Relaxed structures: Nb8CN7

One point defect at a time was put into Nb8CN7: N vacancy (site 2 of 3); B interstitial. The perfect cell has 32 atoms. Its lattice was held, and the atoms relaxed.

A neutral N vacancy (site 2 of 3) in Nb8CN7 (P-3m1), 32-atom cell, relaxed in PBE (Quantum ESPRESSO):
{"group": "P-3m1", "cell": {"a": 5.995, "c": 11.067}, "sites": [["C", "2c", 0, 0, 0.2455], ["N", "1b", 0, 0, 0.5], ["N", "3e", 0, 0.5, 0], ["N", "3f", 0, 0.5, 0.5], ["N", "6i", 0.0018, 0.5009, 0.2502], ["Nb", "2d", "1/3", "2/3", 0.1233], ["Nb", "2d", "1/3", "2/3", 0.6253], ["Nb", "6i", 0.166, 0.332, 0.3727], ["Nb", "6i", 0.1685, 0.3369, 0.8759]]}

A neutral B interstitial in Nb8CN7 (P-3m1), 32-atom cell, relaxed in PBE (Quantum ESPRESSO):
{"group": "P3m1", "cell": {"a": 5.995, "c": 11.067}, "sites": [["B", "1b", "1/3", "2/3", 0.9738], ["C", "1a", 0, 0, 0.2476], ["C", "1a", 0, 0, 0.7383], ["N", "1a", 0, 0, 0.4971], ["N", "1a", 0, 0, 0.9933], ["N", "3d", 0.0026, 0.5013, 0.4992], ["N", "3d", 0.0396, 0.5198, 0.0029], ["N", "3d", 0.503, 0.006, 0.7459], ["N", "3d", 0.5076, 0.0153, 0.2546], ["Nb", "1b", "1/3", "2/3", 0.159], ["Nb", "1b", "1/3", "2/3", 0.6221], ["Nb", "1c", "2/3", "1/3", 0.3785], ["Nb", "1c", "2/3", "1/3", 0.8759], ["Nb", "3d", 0.1576, 0.3152, 0.8612], ["Nb", "3d", 0.1653, 0.3306, 0.3749], ["Nb", "3d", 0.3283, 0.1641, 0.1237], ["Nb", "3d", 0.3354, 0.1677, 0.6214]]}
